Relaxed structures: CoAuIn2Al2

Films of CoAuIn2Al2 with (11-20) faces were cut to different thicknesses. Each has the bulk's composition, and bare surfaces. Indices refer to the conventional cell of the ordered crystal (R-3m). The in-plane lattice was held at the bulk's, and all atoms relaxed.

The (11-20) surface of CoAuIn2Al2 (R-3m), 4.2 Å film, relaxed in PBE:
12
Lattice="8.184 -0.0001 0 -2.1693 6.9682 0 0 0 15.1068" pbc="T T F"
In 6.673 0.636 6.177
In -0.658 6.332 6.177
Au -1.085 3.484 6.521
Co 4.092 0 6.827
Al 4.424 2.425 6.769
Al 1.591 4.543 6.769
Al 2.676 1.059 8.337
Co 3.007 3.484 8.28
Al 3.339 5.909 8.337
Au 0 0 8.586
In 0.427 2.848 8.93
In 5.588 4.12 8.93

The (11-20) surface of CoAuIn2Al2 (R-3m), 6.3 Å film, relaxed in PBE:
18
Lattice="8.184 -0.0001 0 -2.1693 6.9682 0 0 0 17.2135" pbc="T T F"
In 6.59 0.66 6.177
In -0.575 6.308 6.177
Au -1.085 3.484 6.492
Co 4.092 0 6.615
Al 4.004 2.338 6.805
Al 2.011 4.631 6.805
Au 0 0 8.607
Al 2.886 0.643 8.607
In 0.573 2.657 8.607
Co 3.007 3.484 8.607
In 5.442 4.312 8.607
Al 3.128 6.325 8.607
Al 4.004 2.338 10.409
Al 2.011 4.631 10.409
Co 4.092 0 10.598
Au -1.085 3.484 10.721
In 6.59 0.66 11.036
In -0.575 6.308 11.036

The (11-20) surface of CoAuIn2Al2 (R-3m), 8.4 Å film, relaxed in PBE:
24
Lattice="8.184 -0.0001 0 -2.1693 6.9682 0 0 0 19.3203" pbc="T T F"
In 6.504 0.708 6.411
Au -1.085 3.484 6.406
In -0.489 6.26 6.411
Co 4.092 0 6.698
Al 3.929 2.351 6.668
Al 2.086 4.618 6.668
In 0.563 2.703 8.544
Co 3.007 3.484 8.53
In 5.451 4.265 8.544
Au 0 0 8.593
Al 3.067 0.884 8.715
Al 2.947 6.084 8.715
Al 4.032 2.6 10.605
Al 1.983 4.368 10.605
Au -1.085 3.484 10.727
Co 4.092 0 10.791
In 6.536 0.781 10.777
In -0.521 6.187 10.777
Co 3.007 3.484 12.623
Al 3.171 1.134 12.652
Al 2.844 5.835 12.652
Au 0 0 12.914
In 0.595 2.776 12.909
In 5.42 4.192 12.909
